Relaxed structures: Ti2Nb2MoNi

Biaxial strain was applied to Ti2Nb2MoNi in the (110) plane. Positive strain is tensile. The atoms and the rest of the lattice relaxed, so that the only stress is the imposed one.

Ti2Nb2MoNi (P4mm), -3% biaxial strain in the (110) plane, relaxed in r2SCAN:
{"group": "Cmm2", "cell": {"a": 4.317, "b": 4.626, "c": 9.292}, "sites": [["Mo", "2a", 0, 0, 0.9982], ["Nb", "2a", 0, 0, 0.3478], ["Nb", "2b", 0, 0.5, 0.8326], ["Ni", "2b", 0, 0.5, 0.5027], ["Ti", "2a", 0, 0, 0.6552], ["Ti", "2b", 0, 0.5, 0.1635]]}

Ti2Nb2MoNi (P4mm), -3% biaxial strain in the (110) plane, relaxed in PBEsol:
{"group": "Cmm2", "cell": {"a": 4.287, "b": 4.591, "c": 9.189}, "sites": [["Mo", "2a", 0, 0, 0.9991], ["Nb", "2a", 0, 0, 0.3469], ["Nb", "2b", 0, 0.5, 0.8314], ["Ni", "2b", 0, 0.5, 0.5026], ["Ti", "2a", 0, 0, 0.6555], ["Ti", "2b", 0, 0.5, 0.1645]]}

Ti2Nb2MoNi (P4mm), -1.5% biaxial strain in the (110) plane, relaxed in r2SCAN:
{"group": "Cmm2", "cell": {"a": 4.384, "b": 4.544, "c": 9.436}, "sites": [["Mo", "2a", 0, 0, 0.9974], ["Nb", "2a", 0, 0, 0.3478], ["Nb", "2b", 0, 0.5, 0.8333], ["Ni", "2b", 0, 0.5, 0.5032], ["Ti", "2a", 0, 0, 0.6558], ["Ti", "2b", 0, 0.5, 0.1624]]}

Ti2Nb2MoNi (P4mm), -1.5% biaxial strain in the (110) plane, relaxed in PBEsol:
{"group": "Cmm2", "cell": {"a": 4.354, "b": 4.508, "c": 9.331}, "sites": [["Mo", "2a", 0, 0, 0.9983], ["Nb", "2a", 0, 0, 0.347], ["Nb", "2b", 0, 0.5, 0.8323], ["Ni", "2b", 0, 0.5, 0.5032], ["Ti", "2a", 0, 0, 0.656], ["Ti", "2b", 0, 0.5, 0.1632]]}

Ti2Nb2MoNi (P4mm), +1.5% biaxial strain in the (110) plane, relaxed in r2SCAN:
{"group": "Cmm2", "cell": {"a": 4.361, "b": 4.518, "c": 9.723}, "sites": [["Mo", "2a", 0, 0, 0.0034], ["Nb", "2a", 0, 0, 0.6522], ["Nb", "2b", 0, 0.5, 0.1658], ["Ni", "2b", 0, 0.5, 0.4944], ["Ti", "2a", 0, 0, 0.3443], ["Ti", "2b", 0, 0.5, 0.8398]]}

Ti2Nb2MoNi (P4mm), +1.5% biaxial strain in the (110) plane, relaxed in PBEsol:
{"group": "Cmm2", "cell": {"a": 4.336, "b": 4.486, "c": 9.615}, "sites": [["Mo", "2a", 0, 0, 0.0027], ["Nb", "2a", 0, 0, 0.6528], ["Nb", "2b", 0, 0.5, 0.1665], ["Ni", "2b", 0, 0.5, 0.4948], ["Ti", "2a", 0, 0, 0.344], ["Ti", "2b", 0, 0.5, 0.8392]]}

Ti2Nb2MoNi (P4mm), +3% biaxial strain in the (110) plane, relaxed in r2SCAN:
{"group": "Cmm2", "cell": {"a": 4.278, "b": 4.584, "c": 9.867}, "sites": [["Mo", "2a", 0, 0, 0.0036], ["Nb", "2a", 0, 0, 0.6521], ["Nb", "2b", 0, 0.5, 0.1657], ["Ni", "2b", 0, 0.5, 0.4925], ["Ti", "2a", 0, 0, 0.3449], ["Ti", "2b", 0, 0.5, 0.8411]]}

Ti2Nb2MoNi (P4mm), +3% biaxial strain in the (110) plane, relaxed in PBEsol:
{"group": "Cmm2", "cell": {"a": 4.255, "b": 4.553, "c": 9.757}, "sites": [["Mo", "2a", 0, 0, 0.003], ["Nb", "2a", 0, 0, 0.6526], ["Nb", "2b", 0, 0.5, 0.1662], ["Ni", "2b", 0, 0.5, 0.4931], ["Ti", "2a", 0, 0, 0.3444], ["Ti", "2b", 0, 0.5, 0.8406]]}

Ti2Nb2MoNi (P4mm), +3% biaxial strain in the (110) plane, other dimensions held, relaxed in r2SCAN:
{"group": "Cmm2", "cell": {"a": 4.451, "b": 4.584, "c": 9.867}, "sites": [["Mo", "2a", 0, 0, 0.0047], ["Nb", "2a", 0, 0, 0.6517], ["Nb", "2b", 0, 0.5, 0.1641], ["Ni", "2b", 0, 0.5, 0.4956], ["Ti", "2a", 0, 0, 0.3432], ["Ti", "2b", 0, 0.5, 0.8407]]}

Ti2Nb2MoNi (P4mm), +3% biaxial strain in the (110) plane, other dimensions held, relaxed in PBEsol:
{"group": "Cmm2", "cell": {"a": 4.42, "b": 4.553, "c": 9.757}, "sites": [["Mo", "2a", 0, 0, 0.004], ["Nb", "2a", 0, 0, 0.6522], ["Nb", "2b", 0, 0.5, 0.1648], ["Ni", "2b", 0, 0.5, 0.496], ["Ti", "2a", 0, 0, 0.3429], ["Ti", "2b", 0, 0.5, 0.84]]}
